Relaxed structures: WMo3Se7Te

One point defect at a time was put into WMo3Se7Te: Mo vacancy (next to 4 Se and 2 Te); Mo vacancy (next to 6 Se); H interstitial. The perfect cell has 24 atoms. Its lattice was held, and the atoms relaxed.

WMo3Se7Te (Pm), relaxed in r2SCAN+D3(BJ):
{"group": "Pm", "cell": {"a": 5.761, "b": 3.328, "c": 13.226, "beta": 90.01}, "sites": [["Mo", "1a", 0.8292, 0, 0.2435], ["Mo", "1b", 0.3375, 0.5, 0.2431], ["Mo", "1b", 0.6681, 0.5, 0.7536], ["Se", "1a", 0.1656, 0, 0.1208], ["Se", "1a", 0.8326, 0, 0.6284], ["Se", "1a", 0.834, 0, 0.8785], ["Se", "1b", 0.3328, 0.5, 0.8781], ["Se", "1b", 0.334, 0.5, 0.629], ["Se", "1b", 0.6668, 0.5, 0.3685], ["Se", "1b", 0.6678, 0.5, 0.1178], ["Te", "1a", 0.1663, 0, 0.3853], ["W", "1a", 0.1652, 0, 0.7533]]}

WMo3Se7Te (Pm), relaxed in rVV10:
{"group": "Pm", "cell": {"a": 5.857, "b": 3.385, "c": 13.336, "beta": 90.01}, "sites": [["Mo", "1a", 0.3374, 0, 0.757], ["Mo", "1a", 0.6683, 0, 0.2463], ["Mo", "1b", 0.8291, 0.5, 0.7565], ["Se", "1a", 0.3329, 0, 0.1206], ["Se", "1a", 0.3344, 0, 0.3722], ["Se", "1a", 0.6665, 0, 0.6303], ["Se", "1a", 0.6678, 0, 0.8835], ["Se", "1b", 0.1657, 0.5, 0.8805], ["Se", "1b", 0.8326, 0.5, 0.3729], ["Se", "1b", 0.8339, 0.5, 0.1202], ["Te", "1b", 0.1662, 0.5, 0.6134], ["W", "1b", 0.1652, 0.5, 0.2467]]}

A neutral Mo vacancy (next to 4 Se and 2 Te) in WMo3Se7Te (Pm), 24-atom cell, relaxed in r2SCAN+D3(BJ):
23
Lattice="-5.761 3.3281 0.0006 5.761 3.3281 -0.0006 0.0015 3.3281 -13.2261" pbc="T T T"
Se -1.951 4.992 -11.732
Se 0.945 6.609 -11.588
Se -4.816 6.704 -11.587
Se -2.083 8.32 -11.566
Mo -1 3.336 -10.069
Mo -3.819 4.992 -10.064
Mo -1 6.648 -10.069
Se -1.933 4.992 -8.41
Se 4.102 4.992 -8.285
Te 1.012 3.466 -8.19
Te 1.012 6.518 -8.19
Se -0.97 3.329 -4.9
Se -3.846 4.992 -4.9
Se 1.922 4.992 -4.889
Se -0.97 6.655 -4.9
W 0.945 3.327 -3.25
W 0.945 6.657 -3.25
Mo -1.921 4.992 -3.244
Mo 3.845 4.992 -3.239
Se 1.909 1.664 -1.603
Se -0.962 3.334 -1.59
Se 4.799 3.323 -1.59
Se 1.907 4.992 -1.599

A neutral Mo vacancy (next to 4 Se and 2 Te) in WMo3Se7Te (Pm), 24-atom cell, relaxed in rVV10:
23
Lattice="-5.8572 3.3846 -0.0005 5.8572 3.3846 0.0005 -0.0009 3.3846 -13.3364" pbc="T T T"
Se -1.982 5.077 -11.85
Se 0.967 6.711 -11.693
Se -4.89 6.827 -11.693
Se -2.091 8.462 -11.696
Mo -3.886 5.077 -10.151
Mo -1.027 3.397 -10.15
Mo -1.027 6.757 -10.15
Se -1.973 5.077 -8.456
Se 4.105 5.077 -8.357
Te 1.011 3.498 -8.227
Te 1.011 6.656 -8.227
Se -0.982 3.386 -4.96
Se -3.902 5.077 -4.96
Se -0.982 6.768 -4.96
Se 1.96 5.077 -4.948
W 0.965 3.383 -3.279
Mo -1.947 5.077 -3.271
Mo 3.915 5.077 -3.266
W 0.965 6.771 -3.279
Se 1.946 1.692 -1.599
Se -0.973 3.39 -1.587
Se 4.885 3.379 -1.586
Se 1.943 5.077 -1.595

A neutral Mo vacancy (next to 6 Se) in WMo3Se7Te (Pm), 24-atom cell, spin-polarized, relaxed in r2SCAN+D3(BJ):
23
Lattice="-5.761 3.3281 0.0006 5.761 3.3281 -0.0006 0.0015 3.3281 -13.2261" pbc="T T T"
Se -1.876 4.992 -11.664
Se -1.867 8.32 -11.671
Se 0.995 6.649 -11.621
Se -4.766 6.664 -11.62
Mo -0.941 3.329 -10.001
Mo -3.781 4.992 -10.01
Mo 1.993 4.992 -10.006
Mo -0.941 6.655 -10.001
Se -1.885 4.992 -8.357
Se 3.889 4.992 -8.35
Te 1.006 3.333 -8.121
Te 1.006 6.652 -8.121
Se -0.863 3.517 -5.01
Se -0.863 6.467 -5.01
Se -3.88 4.992 -4.859
Se 2.223 4.992 -4.667
W 0.888 3.43 -3.295
W 0.888 6.555 -3.295
Mo -1.922 4.992 -3.217
Se 1.817 1.664 -1.671
Se -1.116 3.24 -1.735
Se 4.645 3.416 -1.735
Se 1.52 4.992 -1.421

A neutral Mo vacancy (next to 6 Se) in WMo3Se7Te (Pm), 24-atom cell, spin-polarized, relaxed in rVV10:
23
Lattice="-5.8572 3.3846 -0.0005 5.8572 3.3846 0.0005 -0.0009 3.3846 -13.3364" pbc="T T T"
Se -1.91 5.077 -11.778
Se -1.903 8.462 -11.786
Se -4.849 6.777 -11.735
Se 1.008 6.762 -11.734
Mo -0.961 3.386 -10.084
Mo -3.849 5.077 -10.094
Mo 2.021 5.077 -10.087
Mo -0.961 6.768 -10.084
Se -1.921 5.077 -8.408
Se 3.949 5.077 -8.4
Te 1.018 3.389 -8.167
Te 1.018 6.765 -8.167
Se -0.892 3.551 -5.065
Se -0.892 6.603 -5.065
Se -3.943 5.077 -4.91
Se 2.245 5.077 -4.76
W 0.905 3.488 -3.318
W 0.905 6.666 -3.318
Mo -1.951 5.077 -3.243
Se 1.852 1.692 -1.663
Se -1.132 3.287 -1.73
Se 4.725 3.482 -1.729
Se 1.592 5.077 -1.428

A neutral H interstitial in WMo3Se7Te (Pm), 24-atom cell, relaxed in r2SCAN+D3(BJ):
25
Lattice="-5.761 3.3281 0.0006 5.761 3.3281 -0.0006 0.0015 3.3281 -13.2261" pbc="T T T"
Se -1.898 5.059 -11.645
Se -4.76 6.698 -11.567
Se 1.001 6.747 -11.567
Se -1.864 8.387 -11.616
Mo -0.984 3.411 -9.93
Mo -3.734 5.059 -9.939
H 0.048 5.059 -9.879
Mo 2.025 5.059 -9.945
Mo -0.984 6.706 -9.93
Se 3.883 5.059 -8.25
Se -1.911 5.059 -8.211
Te 1.004 3.38 -8.029
Te 1.004 6.737 -8.029
Se -0.924 3.395 -4.846
Se -3.799 5.059 -4.838
Se 1.963 5.059 -4.839
Se -0.924 6.722 -4.846
W 0.992 3.395 -3.193
Mo -1.875 5.059 -3.188
Mo 3.886 5.059 -3.19
W 0.992 6.723 -3.193
Se 1.956 1.731 -1.54
Se -0.918 3.394 -1.538
Se 4.843 3.395 -1.538
Se 1.956 5.059 -1.542

A neutral H interstitial in WMo3Se7Te (Pm), 24-atom cell, relaxed in rVV10:
25
Lattice="-5.8572 3.3846 -0.0005 5.8572 3.3846 0.0005 -0.0009 3.3846 -13.3364" pbc="T T T"
Se -1.934 5.145 -11.756
Se -4.841 6.81 -11.692
Se 1.016 6.864 -11.691
Se -1.904 8.529 -11.73
Mo -0.991 3.464 -10.016
Mo -3.814 5.145 -10.021
H 0.056 5.145 -9.963
Mo 2.038 5.145 -10.027
Mo -0.991 6.825 -10.016
Se -1.943 5.145 -8.267
Se 3.942 5.145 -8.305
Te 1.018 3.437 -8.069
Te 1.018 6.852 -8.069
Se -0.94 3.453 -4.904
Se -3.86 5.145 -4.894
Se 1.998 5.145 -4.895
Se -0.94 6.837 -4.904
W 1.008 3.452 -3.219
Mo -1.903 5.145 -3.214
Mo 3.954 5.145 -3.214
W 1.008 6.837 -3.219
Se 1.989 1.76 -1.535
Se -0.933 3.452 -1.53
Se 4.924 3.453 -1.53
Se 1.99 5.145 -1.537
